CaGa6 (Pm-3m)

This crystal was modelled from CaB6 (Pm-3m) by replacing B by Ga.

r2SCAN: meta-GGA DFT (VASP), gave the structure
PBEsol: plane-wave DFT (VASP), relaxed for itself
MACE-MPA-0: machine-learned potential, relaxed for itself
WC: plane-wave DFT with the Wu-Cohen GGA (Quantum ESPRESSO), relaxed for itself

Computing times, on virtual CPUs of a shared Intel Xeon server
Method | k-points | One run
r2SCAN (VASP) | 8×8×8 | not given
r2SCAN (GPAW) | 8×8×8 | 2.7 min on 2 CPUs
PBEsol (VASP) | 8×8×8 | not given
WC (Quantum ESPRESSO) | 8×8×8 | not given
MACE-MPA-0 | n/a | under 1 s on 1 CPU
One run is the wall time to compute the 7-atom cell from scratch, at fixed geometry with those k-points, plus any analysis of its bands, orbitals and charges, which differs between methods.

A machine-learned potential finds that this structure, once disturbed, distorts and gains at least 360 meV per atom. The density of states is a broadened average over interpolated bands, and can be 20% or more from the value at the Fermi level itself.

The crystal is cubic (Pm-3m). Its primitive cell in POSCAR format:
CaGa6
1.0
5.8934 0 0
0 5.8934 0
0 0 5.8934
Ga Ca
6 1
Direct
0.1958 0.5 0.5
0.5 0.5 0.8042
0.5 0.5 0.1958
0.5 0.1958 0.5
0.5 0.8042 0.5
0.8042 0.5 0.5
0 0 0

At 0 K, PBEsol finds it unstable against strain. In r2SCAN it is unstable against its elements.

Method | Formation energy (eV/atom) | Volume per atom (Å³) | Density of states at E_F (states/eV per atom) | Highest phonon at Γ (cm⁻¹)
r2SCAN | 0.140 | 29.24 | 0.14 | n/a
PBEsol | 0.204 | 29.28 | 0.23 | 371
MACE-MPA-0 | 0.155 | 30.66 | n/a | 361
WC | 0.203 | 29.42 | 0.23 | n/a

It has no band gap in r2SCAN, and the states at the Fermi level are mainly Ga p and Ca d.